Relaxed structures: Ca3PbF8

Biaxial strain was applied to Ca3PbF8 in the (001) plane. Positive strain is tensile. Indices refer to the conventional cell of the ordered crystal (Cmmm). On the cubic axes of the simpler crystal in which Ca and Pb aren't told apart, (001) is of the type {110}. The atoms and the rest of the lattice relaxed, so that the only stress is the imposed one.

Ca3PbF8 (Cmmm), -3% biaxial strain in the (001) plane, relaxed in PBE (GPAW):
{"group": "Cmmm", "cell": {"a": 7.733, "b": 10.989, "c": 4.1}, "sites": [["Ca", "2d", 0, 0, 0.5], ["Ca", "4e", 0.25, 0.25, 0], ["F", "4i", 0, 0.1221, 0], ["F", "4i", 0, 0.3668, 0], ["F", "8q", 0.2367, 0.1313, 0.5], ["Pb", "2c", 0, 0.5, 0.5]]}

Ca3PbF8 (Cmmm), -1.5% biaxial strain in the (001) plane, relaxed in PBE (GPAW):
{"group": "Cmmm", "cell": {"a": 7.853, "b": 11.159, "c": 4.037}, "sites": [["Ca", "2d", 0, 0, 0.5], ["Ca", "4e", 0.25, 0.25, 0], ["F", "4i", 0, 0.1222, 0], ["F", "4i", 0, 0.3645, 0], ["F", "8q", 0.2379, 0.1302, 0.5], ["Pb", "2c", 0, 0.5, 0.5]]}

Ca3PbF8 (Cmmm), +1.5% biaxial strain in the (001) plane, relaxed in PBE (GPAW):
{"group": "Cmmm", "cell": {"a": 8.092, "b": 11.499, "c": 3.917}, "sites": [["Ca", "2d", 0, 0, 0.5], ["Ca", "4e", 0.25, 0.25, 0], ["F", "4i", 0, 0.1221, 0], ["F", "4i", 0, 0.3606, 0], ["F", "8q", 0.2405, 0.1284, 0.5], ["Pb", "2c", 0, 0.5, 0.5]]}

Ca3PbF8 (Cmmm), +3% biaxial strain in the (001) plane, relaxed in PBE (GPAW):
{"group": "Cmmm", "cell": {"a": 8.211, "b": 11.669, "c": 3.862}, "sites": [["Ca", "2d", 0, 0, 0.5], ["Ca", "4e", 0.25, 0.25, 0], ["F", "4i", 0, 0.1216, 0], ["F", "4i", 0, 0.359, 0], ["F", "8q", 0.2418, 0.1279, 0.5], ["Pb", "2c", 0, 0.5, 0.5]]}

Ca3PbF8 (Cmmm), +3% biaxial strain in the (001) plane, other dimensions held, relaxed in PBE (GPAW):
{"group": "Cmmm", "cell": {"a": 8.211, "b": 11.669, "c": 3.975}, "sites": [["Ca", "2d", 0, 0, 0.5], ["Ca", "4e", 0.25, 0.25, 0], ["F", "4i", 0, 0.1216, 0], ["F", "4i", 0, 0.3613, 0], ["F", "8q", 0.2411, 0.1286, 0.5], ["Pb", "2c", 0, 0.5, 0.5]]}
